Relaxed structures: Ir5CuAl4

In Ir5CuAl4, every Ir atom was replaced by Co or Pt. Each began in the structure of Ir5CuAl4, and the atoms and the lattice relaxed within its symmetry.

Ir5CuAl4 (P4/mmm), relaxed in PBEsol (VASP):
{"group": "P4/mmm", "cell": {"a": 2.983, "c": 14.889}, "sites": [["Al", "2h", 0.5, 0.5, 0.1019], ["Al", "2h", 0.5, 0.5, 0.3061], ["Cu", "1d", 0.5, 0.5, 0.5], ["Ir", "1a", 0, 0, 0], ["Ir", "2g", 0, 0, 0.1998], ["Ir", "2g", 0, 0, 0.3994]]}

Ir5CuAl4 (P4/mmm), relaxed in r2SCAN-L (VASP):
{"group": "P4/mmm", "cell": {"a": 2.997, "c": 15.009}, "sites": [["Al", "2h", 0.5, 0.5, 0.1015], ["Al", "2h", 0.5, 0.5, 0.3051], ["Cu", "1d", 0.5, 0.5, 0.5], ["Ir", "1a", 0, 0, 0], ["Ir", "2g", 0, 0, 0.1989], ["Ir", "2g", 0, 0, 0.3975]]}

Co5CuAl4 (P4/mmm), relaxed in PBEsol (VASP):
{"group": "P4/mmm", "cell": {"a": 2.822, "c": 14.001}, "sites": [["Al", "2h", 0.5, 0.5, 0.1014], ["Al", "2h", 0.5, 0.5, 0.3047], ["Co", "1a", 0, 0, 0], ["Co", "2g", 0, 0, 0.2007], ["Co", "2g", 0, 0, 0.4012], ["Cu", "1d", 0.5, 0.5, 0.5]]}

Co5CuAl4 (P4/mmm), relaxed in r2SCAN (VASP):
{"group": "P4/mmm", "cell": {"a": 2.82, "c": 14.033}, "sites": [["Al", "2h", 0.5, 0.5, 0.1012], ["Al", "2h", 0.5, 0.5, 0.3042], ["Co", "1a", 0, 0, 0], ["Co", "2g", 0, 0, 0.2002], ["Co", "2g", 0, 0, 0.3998], ["Cu", "1d", 0.5, 0.5, 0.5]]}

Co5CuAl4 (P4/mmm), relaxed in r2SCAN-L (VASP):
{"group": "P4/mmm", "cell": {"a": 2.827, "c": 14.084}, "sites": [["Al", "2h", 0.5, 0.5, 0.1009], ["Al", "2h", 0.5, 0.5, 0.3035], ["Co", "1a", 0, 0, 0], ["Co", "2g", 0, 0, 0.1998], ["Co", "2g", 0, 0, 0.3991], ["Cu", "1d", 0.5, 0.5, 0.5]]}

Pt5CuAl4 (P4/mmm), relaxed in PBEsol (VASP):
{"group": "P4/mmm", "cell": {"a": 3.171, "c": 13.991}, "sites": [["Al", "2h", 0.5, 0.5, 0.1023], ["Al", "2h", 0.5, 0.5, 0.3097], ["Cu", "1d", 0.5, 0.5, 0.5], ["Pt", "1a", 0, 0, 0], ["Pt", "2g", 0, 0, 0.2003], ["Pt", "2g", 0, 0, 0.4004]]}

Pt5CuAl4 (P4/mmm), relaxed in r2SCAN-L (VASP):
{"group": "P4/mmm", "cell": {"a": 3.192, "c": 14.116}, "sites": [["Al", "2h", 0.5, 0.5, 0.102], ["Al", "2h", 0.5, 0.5, 0.3088], ["Cu", "1d", 0.5, 0.5, 0.5], ["Pt", "1a", 0, 0, 0], ["Pt", "2g", 0, 0, 0.1996], ["Pt", "2g", 0, 0, 0.3991]]}

Co5CuAl4 (P4/mmm), held on the lattice of Ir5CuAl4, spin-polarized, relaxed in PBEsol (VASP):
{"group": "P4/mmm", "cell": {"a": 2.983, "c": 14.889}, "sites": [["Al", "2h", 0.5, 0.5, 0.1011], ["Al", "2h", 0.5, 0.5, 0.3036], ["Co", "1a", 0, 0, 0], ["Co", "2g", 0, 0, 0.2001], ["Co", "2g", 0, 0, 0.401], ["Cu", "1d", 0.5, 0.5, 0.5]]}
